Monoclinic Ir2SbAsS2 from first principles

The starting structure is that of CoSbS (P2_13), with half of the Sb replaced by As and Co replaced by Ir in one ordered arrangement.

We optimised the atoms and lattice with plane-wave PBEsol in GPAW, keeping the symmetry. We then ran the hybrid PBE0@PBE (GPAW) on the result. For comparison we relaxed it with the machine-learned potential PET-OMAD-S+D3(BJ).

Computing times, on virtual CPUs of a shared server
Method | k-points | One run
PBEsol (GPAW) | 4×4×4 | 1.7 min on 6 CPUs
PBE0@PBE (GPAW) | 2×2×2 | 2.9 min on 2 CPUs
PET-OMAD-S+D3(BJ) | n/a | under 1 s on 1 CPU
One run is the wall time to compute the 12-atom cell from scratch, at fixed geometry with those k-points, plus any analysis of its bands, orbitals and charges, which differs between methods.

The PBE0@PBE k-mesh misses a band edge, which was reached by a step of 0.10 eV along the PBEsol bands. Spin-orbit coupling is left out of the properties listed below, though the crystal holds Ir. The formation energy's elemental references include the S8 molecule.

data_Ir2SbAsS2
_symmetry_space_group_name_H-M 'P21'
_symmetry_Int_Tables_number 4
_cell_length_a 5.901
_cell_length_b 5.901
_cell_length_c 5.908
_cell_angle_alpha 90
_cell_angle_beta 91.38
_cell_angle_gamma 90
loop_
_atom_site_label
_atom_site_fract_x
_atom_site_fract_y
_atom_site_fract_z
S1 0.118 0.1177 0.8721
S2 0.3864 0.8863 0.3584
As1 0.6185 0.1205 0.1298
Sb1 0.1243 0.3786 0.3733
Ir1 0.4844 0.0086 0.748
Ir2 0.004 0.9883 0.232

Property | Method and value
Band gap (eV) | PBEsol gives 1.11, PBE0@PBE gives 2.72
Formation energy (eV/atom) | PBEsol gives −0.576, PET-OMAD-S+D3(BJ) gives −0.640
Volume per atom (Å³) | PBEsol gives 17.14, PET-OMAD-S+D3(BJ) gives 16.72
Bulk modulus (GPa) | PET-OMAD-S+D3(BJ) gives 170
Harmonic-mean electron mass (m_e) | PBEsol gives 0.569

In PBEsol the gap is indirect; the conduction edge is mainly As p, S p and Sb p.

At 0 K, PET-OMAD-S+D3(BJ) finds no imaginary vibration at the zone centre.